Relaxed structures: Cs2Pt3Te4

One point defect at a time was put into Cs2Pt3Te4: Cs vacancy; Pt vacancy (site 1 of 2); O interstitial. The perfect cell has 36 atoms. Its lattice was held, and the atoms relaxed.

A neutral Cs vacancy in Cs2Pt3Te4 (Fmmm), 36-atom cell, relaxed in r2SCAN:
{"group": "Imm2", "cell": {"a": 12.192, "b": 14.07, "c": 14.575}, "sites": [["Cs", "2a", 0, 0, 0.9944], ["Cs", "2b", 0, 0.5, 0.1342], ["Cs", "2b", 0, 0.5, 0.858], ["Cs", "4d", 0, 0.2442, 0.3553], ["Cs", "4d", 0, 0.2443, 0.6369], ["Pt", "2a", 0, 0, 0.4962], ["Pt", "2b", 0, 0.5, 0.4961], ["Pt", "4d", 0, 0.2588, 0.9961], ["Pt", "8e", 0.242, 0.3714, 0.4961], ["Pt", "8e", 0.2487, 0.3753, 0.9962], ["Te", "4c", 0.1659, 0.5, 0.3806], ["Te", "4c", 0.166, 0.5, 0.6116], ["Te", "4c", 0.1671, 0, 0.6112], ["Te", "4c", 0.1671, 0, 0.3812], ["Te", "8e", 0.1665, 0.2494, 0.1115], ["Te", "8e", 0.1666, 0.2496, 0.8807]]}

A neutral Cs vacancy in Cs2Pt3Te4 (Fmmm), 36-atom cell, relaxed in PBEsol:
{"group": "Imm2", "cell": {"a": 12.085, "b": 13.915, "c": 14.101}, "sites": [["Cs", "2a", 0, 0, 0.9936], ["Cs", "2b", 0, 0.5, 0.1337], ["Cs", "2b", 0, 0.5, 0.8584], ["Cs", "4d", 0, 0.2445, 0.3563], ["Cs", "4d", 0, 0.2445, 0.6359], ["Pt", "2a", 0, 0, 0.4963], ["Pt", "2b", 0, 0.5, 0.4963], ["Pt", "4d", 0, 0.2602, 0.996], ["Pt", "8e", 0.2417, 0.371, 0.4961], ["Pt", "8e", 0.2485, 0.3757, 0.9962], ["Te", "4c", 0.166, 0.5, 0.3771], ["Te", "4c", 0.1664, 0.5, 0.6152], ["Te", "4c", 0.1668, 0, 0.3773], ["Te", "4c", 0.1669, 0, 0.6153], ["Te", "8e", 0.1666, 0.2497, 0.1151], ["Te", "8e", 0.1668, 0.25, 0.877]]}

A neutral Pt vacancy (site 1 of 2) in Cs2Pt3Te4 (Fmmm), 36-atom cell, relaxed in r2SCAN:
{"group": "Immm", "cell": {"a": 12.192, "b": 14.07, "c": 14.575}, "sites": [["Cs", "4i", 0, 0, 0.36], ["Cs", "4j", 0, 0.5, 0.3614], ["Cs", "8l", 0, 0.2477, 0.1381], ["Pt", "2d", 0, 0.5, 0], ["Pt", "4h", 0, 0.2513, 0.5], ["Pt", "8n", 0.2404, 0.1262, 0], ["Pt", "8n", 0.2486, 0.1253, 0.5], ["Te", "8m", 0.1674, 0.5, 0.1149], ["Te", "8m", 0.1707, 0, 0.1181], ["Te", "16o", 0.1674, 0.2516, 0.3849]]}

A neutral Pt vacancy (site 1 of 2) in Cs2Pt3Te4 (Fmmm), 36-atom cell, relaxed in PBEsol:
{"group": "Immm", "cell": {"a": 12.085, "b": 13.915, "c": 14.101}, "sites": [["Cs", "4i", 0, 0, 0.3612], ["Cs", "4j", 0, 0.5, 0.3616], ["Cs", "8l", 0, 0.2487, 0.138], ["Pt", "2d", 0, 0.5, 0], ["Pt", "4h", 0, 0.2515, 0.5], ["Pt", "8n", 0.2383, 0.1262, 0], ["Pt", "8n", 0.2488, 0.1258, 0.5], ["Te", "8m", 0.167, 0, 0.1216], ["Te", "8m", 0.168, 0.5, 0.1185], ["Te", "16o", 0.1678, 0.2527, 0.3815]]}

A neutral O interstitial in Cs2Pt3Te4 (Fmmm), 36-atom cell, relaxed in r2SCAN:
37
Lattice="-7.0352 -6.096 -7.2877 7.0352 -6.096 7.2877 -7.0352 6.096 7.2877" pbc="T T T"
Te -3.428 -8.186 -1.696
Te -3.59 -4.098 -1.632
Te -7.111 -2.052 -1.637
Pt -1.568 -9.102 -0.06
Pt -3.527 -6.161 -0.002
Pt -8.877 -3.063 0.047
Pt -5.36 -3.089 0.041
Pt -7.105 -0.004 0.023
Pt -1.838 -3.089 0.069
Pt -0.028 -0.062 0.064
Te -3.452 -8.212 1.639
Te -3.613 -4.145 1.713
Te -7.112 -2.034 1.712
Te -0.067 -10.236 1.766
Te -0.067 -2.109 1.775
Cs -10.592 -0.069 2.034
Cs -3.59 -0.077 1.983
Cs -0.078 -6.044 2.079
O -8.371 -4.888 4.197
Cs 3.435 -6.134 5.245
Cs -3.572 -6.162 5.29
Cs -7.103 0.031 5.283
Cs -0.062 -0.056 5.358
Te -7.112 -4.328 5.508
Te -0.051 -4.067 5.616
Te -3.719 -2.057 5.686
Te -3.601 1.969 5.685
Te -7.136 4.02 5.665
Pt -1.857 -3.085 7.291
Pt 1.795 -3.094 7.252
Pt -5.357 3.005 7.343
Pt -3.592 -0.035 7.398
Pt -5.561 -2.776 7.491
Te -0.015 -4.028 8.936
Te -3.592 -2.127 8.989
Te -3.591 2.027 9.028
Cs -0.083 -0.013 9.288

A neutral O interstitial in Cs2Pt3Te4 (Fmmm), 36-atom cell, relaxed in PBEsol:
37
Lattice="-6.9577 -6.0424 -7.0503 6.9577 -6.0424 7.0503 -6.9577 6.0424 7.0503" pbc="T T T"
Te -3.355 -8.123 -1.694
Te -3.552 -4.064 -1.625
Te -7.036 -2.033 -1.637
Pt -1.505 -8.985 -0.047
Pt -3.478 -6.113 -0.003
Pt -5.308 -3.065 0.04
Pt -8.786 -3.039 0.038
Pt -7.033 -0.003 0.022
Pt -1.82 -3.059 0.071
Pt -0.018 -0.055 0.09
Te -3.394 -8.157 1.629
Te -3.578 -4.112 1.706
Te -7.044 -2.022 1.704
Te -0.072 -10.148 1.795
Te -0.069 -2.097 1.777
Cs -3.563 -0.089 1.923
Cs -0.076 -5.977 2.002
Cs -10.473 -0.065 1.959
O -8.313 -4.82 4.009
Cs -3.529 -6.121 5.115
Cs 3.413 -6.078 5.086
Cs -7.02 0.045 5.111
Cs -0.065 -0.065 5.181
Te -6.989 -4.278 5.287
Te -0.043 -4.028 5.379
Te -7.063 4.004 5.434
Te -3.709 -2.06 5.461
Te -3.572 1.935 5.454
Pt -1.843 -3.063 7.042
Pt 1.793 -3.068 7.002
Pt -5.301 2.989 7.105
Pt -3.579 -0.049 7.168
Pt -5.543 -2.728 7.262
Te -0.006 -3.978 8.681
Te -3.554 -2.13 8.756
Te -3.551 2.007 8.785
Cs -0.086 -0.027 8.953
